Relaxed structures: Zn2Al5

In strained Zn2Al5, one Zn atom in 10 was replaced by Ga, In or Sn. All runs used one cell of 35 atoms, in which the atoms and the lattice normal to the strained plane relaxed.

Zn2Al5 (C2/m), under +1.5% of biaxial strain in the (001) plane ({311} on the underlying cubic axes), relaxed in PBE:
{"group": "C2/m", "cell": {"a": 9.59, "b": 2.925, "c": 8.298, "beta": 96.7}, "sites": [["Al", "2b", 0, 0.5, 0], ["Al", "4i", 0.071, 0, 0.2872], ["Al", "4i", 0.1436, 0.5, 0.5741], ["Zn", "4i", 0.2155, 0, 0.8589]]}

Ga substituting for Zn in Zn2Al5 (C2/m), under +1.5% of biaxial strain in the (001) plane ({311} on the underlying cubic axes), 1 in 10, relaxed in PBE:
35
Lattice="0.886 0.2703 -8.2668 6.7199 -5.5955 -0.0504 -2.4514 -8.3939 0.0504" pbc="T T T"
Al 4.712 -12.314 -8.262
Al 1.303 -1.143 -8.262
Zn 1.352 -8.797 -7.052
Zn 6.343 -8.758 -7.125
Zn 5.503 -5.967 -7.128
Zn 0.479 -5.936 -7.052
Zn 4.642 -3.182 -7.125
Al 4.69 -10.792 -5.903
Al -1.16 -8 -5.857
Al 3.831 -8.006 -5.901
Al 2.978 -5.209 -5.901
Al 2.135 -2.417 -5.903
Al 6.339 -7.239 -4.784
Al 5.486 -4.445 -4.784
Al 2.183 -10.05 -4.723
Al 1.32 -7.243 -4.723
Al 0.469 -4.432 -4.723
Al -0.321 -9.29 -3.502
Al 4.687 -9.27 -3.54
Al -1.184 -6.461 -3.502
Al 3.828 -6.478 -3.541
Al 2.982 -3.682 -3.54
Al 3.036 -11.317 -2.365
Al 2.183 -8.524 -2.374
Al 1.321 -5.699 -2.374
Al 6.317 -5.718 -2.423
Al 0.469 -2.906 -2.365
Zn 4.665 -7.751 -1.192
Zn 3.811 -4.954 -1.192
Zn 0.517 -10.584 -1.139
Ga -0.343 -7.751 -1.133
Zn -1.212 -4.92 -1.139
Al 2.975 -9.792 -0.002
Al 2.155 -6.988 -0.003
Al 1.27 -4.205 -0.002

In substituting for Zn in Zn2Al5 (C2/m), under +1.5% of biaxial strain in the (001) plane ({311} on the underlying cubic axes), 1 in 10, relaxed in PBE:
35
Lattice="0.8955 0.2733 -8.3224 6.7203 -5.5954 -0.056 -2.4517 -8.394 0.056" pbc="T T T"
Al 4.635 -12.298 -8.286
Al 1.248 -1.198 -8.286
Zn 6.328 -8.762 -7.165
Zn 5.533 -5.958 -7.157
Zn 4.627 -3.188 -7.165
Zn 1.376 -8.863 -7.025
Zn 0.462 -5.868 -7.025
Al 4.683 -10.777 -5.949
Al -1.15 -7.997 -5.903
Al 3.836 -8.003 -5.947
Al 2.984 -5.208 -5.947
Al 2.138 -2.434 -5.949
Al 1.325 -7.242 -4.754
Al 6.347 -7.236 -4.823
Al 5.495 -4.443 -4.823
Al 2.202 -10.068 -4.738
Al 0.475 -4.407 -4.738
Al -0.312 -9.313 -3.565
Al 4.708 -9.259 -3.586
Al 3.832 -6.477 -3.598
Al -1.19 -6.437 -3.565
Al 3.006 -3.679 -3.586
Al 6.274 -5.732 -2.457
Al 3.055 -11.318 -2.381
Al 2.236 -8.531 -2.418
Al 1.361 -5.664 -2.418
Al 0.485 -2.894 -2.381
Zn 0.534 -10.644 -1.152
Zn 4.666 -7.743 -1.225
Zn 3.817 -4.961 -1.225
Zn -1.231 -4.861 -1.152
In -0.339 -7.749 -1.067
Al 2.959 -9.783 -0.008
Al 2.258 -6.957 -0.005
Al 1.262 -4.221 -0.008

Sn substituting for Zn in Zn2Al5 (C2/m), under +1.5% of biaxial strain in the (001) plane ({311} on the underlying cubic axes), 1 in 10, relaxed in PBE:
35
Lattice="0.9058 0.2764 -8.3116 6.7204 -5.5954 -0.0618 -2.4518 -8.3941 0.0618" pbc="T T T"
Al 4.64 -12.29 -8.27
Al 1.257 -1.202 -8.27
Zn 6.326 -8.752 -7.161
Zn 5.544 -5.954 -7.15
Zn 4.631 -3.197 -7.161
Zn 1.386 -8.891 -7
Zn 0.455 -5.84 -7
Al 4.684 -10.766 -5.944
Al -1.136 -7.993 -5.891
Al 3.835 -8.001 -5.946
Al 2.983 -5.21 -5.946
Al 2.145 -2.442 -5.944
Al 6.352 -7.233 -4.821
Al 5.501 -4.442 -4.821
Al 2.211 -10.077 -4.723
Al 1.326 -7.241 -4.745
Al 0.477 -4.394 -4.723
Al -0.298 -9.323 -3.561
Al 4.714 -9.251 -3.583
Al 3.834 -6.476 -3.598
Al -1.184 -6.421 -3.561
Al 3.015 -3.683 -3.583
Al 6.274 -5.732 -2.464
Al 3.072 -11.321 -2.374
Al 2.244 -8.539 -2.419
Al 1.363 -5.652 -2.419
Al 0.497 -2.882 -2.374
Zn 4.669 -7.737 -1.23
Zn 3.823 -4.964 -1.23
Zn 0.549 -10.668 -1.148
Sn -0.332 -7.747 -1.059
Zn -1.232 -4.832 -1.148
Al 2.95 -9.784 -0.008
Al 2.272 -6.953 -0.01
Al 1.254 -4.225 -0.008
